Relaxed structures: TaNbP4

In TaNbP4, one Nb atom in 6 was replaced by Sn or Hf. All runs used one cell of 36 atoms, in which the atoms and the lattice relaxed.

TaNbP4 (Cm), relaxed in r2SCAN (VASP):
{"group": "Cm", "cell": {"a": 8.859, "b": 3.295, "c": 7.538, "beta": 119.24}, "sites": [["Nb", "2a", 0.1595, 0, 0.2002], ["P", "2a", 0.0966, 0.5, 0.9007], ["P", "2a", 0.133, 0, 0.5266], ["P", "2a", 0.3677, 0.5, 0.4747], ["P", "2a", 0.403, 0, 0.0984], ["Ta", "2a", 0.34, 0.5, 0.7994]]}

Sn substituting for Nb in TaNbP4 (Cm), 1 in 6, relaxed in r2SCAN (VASP):
36
Lattice="0.7589 5.0004 6.5844 0.7589 -5.0004 6.5844 8.8817 0 -0.0353" pbc="T T T"
P 3.231 0 0.672
Ta 0.704 0 1.307
P 6.069 0 3.024
P 1.489 -1.678 3.107
P 1.489 1.678 3.107
P 3.628 -1.874 3.358
P 8.183 0 3.419
P 3.628 1.874 3.358
Sn 4.414 0 5.105
Nb 8.969 -1.683 5.236
Nb 8.969 1.683 5.236
Nb 4.517 -3.381 5.254
Nb 4.517 3.381 5.254
P 1.982 -3.339 5.93
P 1.982 3.339 5.93
P 6.475 -1.788 5.985
P 1.895 0 5.984
P 6.475 1.788 5.985
P 8.412 -3.323 7.186
P 8.439 0 7.175
P 8.412 3.323 7.186
P 4 -1.772 7.364
P 4 1.772 7.364
Ta 5.848 0 7.802
Ta 5.897 -3.357 7.927
Ta 1.445 -1.674 7.909
Ta 1.445 1.674 7.909
Ta 5.897 3.357 7.927
P 6.709 -1.625 9.672
P 2.257 0 9.695
P 6.709 1.625 9.672
P 8.88 -1.658 10.009
P 4.436 0 9.992
P 8.88 1.658 10.009
Nb 9.715 0 11.826
P 7.192 0 12.529

Sn substituting for Nb in TaNbP4 (Cm), 1 in 6, relaxed in PBEsol (VASP):
36
Lattice="0.7656 4.8953 6.5625 0.7656 -4.8953 6.5625 8.858 0 -0.0234" pbc="T T T"
P 3.209 0 0.686
Ta 0.707 0 1.29
P 6.062 0 3.03
P 1.476 -1.628 3.103
P 1.476 1.628 3.103
P 3.628 -1.827 3.344
P 3.628 1.827 3.344
P 8.189 0 3.406
Sn 4.402 0 5.102
Nb 4.516 -3.312 5.247
Nb 8.954 -1.643 5.228
Nb 8.954 1.643 5.228
Nb 4.516 3.312 5.247
P 2 -3.264 5.888
P 2 3.264 5.888
P 6.48 -1.751 5.955
P 1.918 0 5.961
P 6.48 1.751 5.955
P 8.378 -3.254 7.18
P 8.399 0 7.178
P 8.378 3.254 7.18
P 3.975 -1.728 7.348
P 3.975 1.728 7.348
Ta 5.85 0 7.794
Ta 5.89 -3.289 7.909
Ta 1.447 -1.64 7.882
Ta 1.447 1.64 7.882
Ta 5.89 3.289 7.909
P 6.695 -1.584 9.658
P 2.253 0 9.674
P 6.695 1.584 9.658
P 8.882 -1.621 9.986
P 4.452 0 9.964
P 8.882 1.621 9.986
Nb 9.707 0 11.799
P 7.214 0 12.489

Hf substituting for Nb in TaNbP4 (Cm), 1 in 6, relaxed in r2SCAN (VASP):
36
Lattice="0.7635 4.9368 6.6022 0.7635 -4.9368 6.6022 8.8866 0 -0.0295" pbc="T T T"
P 3.225 0 0.658
Ta 0.701 0 1.319
P 1.516 -1.655 3.114
P 6.018 0 3.077
P 1.516 1.655 3.114
P 3.667 -1.679 3.431
P 8.161 0 3.425
P 3.667 1.679 3.431
Hf 4.511 0 5.23
Nb 4.523 -3.306 5.268
Nb 8.968 -1.65 5.251
Nb 8.968 1.65 5.251
Nb 4.523 3.306 5.268
P 1.994 -3.287 5.949
P 1.994 3.287 5.949
P 6.452 -1.674 5.967
P 1.97 0 5.954
P 6.452 1.674 5.967
P 8.424 -3.29 7.222
P 8.408 0 7.22
P 8.424 3.29 7.222
P 3.98 -1.672 7.275
P 3.98 1.672 7.275
Ta 5.899 -3.297 7.923
Ta 1.442 -1.643 7.93
Ta 5.884 0 7.911
Ta 1.442 1.643 7.93
Ta 5.899 3.297 7.923
P 6.715 -1.639 9.712
P 2.275 0 9.723
P 6.715 1.639 9.712
P 8.882 -1.647 10.047
P 8.882 1.647 10.047
P 4.44 0 10.052
Nb 9.729 0 11.854
P 7.203 0 12.548

Hf substituting for Nb in TaNbP4 (Cm), 1 in 6, relaxed in PBEsol (VASP):
36
Lattice="0.7765 4.8507 6.5767 0.7765 -4.8507 6.5767 8.8552 0 -0.0083" pbc="T T T"
P 3.2 0 0.672
Ta 0.699 0 1.31
P 1.507 -1.625 3.112
P 5.995 0 3.084
P 1.507 1.625 3.112
P 3.671 -1.651 3.425
P 8.151 0 3.431
P 3.671 1.651 3.425
Hf 4.511 0 5.231
Nb 4.523 -3.249 5.261
Nb 8.951 -1.621 5.254
Nb 8.951 1.621 5.254
Nb 4.523 3.249 5.261
P 2.014 -3.229 5.913
P 6.458 -1.646 5.942
P 1.986 0 5.918
P 6.458 1.646 5.942
P 2.014 3.229 5.913
P 8.396 -3.233 7.223
P 8.382 0 7.217
P 8.396 3.233 7.223
P 3.969 -1.645 7.265
P 3.969 1.645 7.265
Ta 5.894 -3.238 7.9
Ta 1.452 -1.615 7.895
Ta 5.879 0 7.885
Ta 1.452 1.615 7.895
Ta 5.894 3.238 7.9
P 6.706 -1.61 9.693
P 2.281 0 9.695
P 6.706 1.61 9.693
P 8.886 -1.617 10.026
P 4.459 0 10.021
P 8.886 1.617 10.026
Nb 9.726 0 11.832
P 7.224 0 12.499
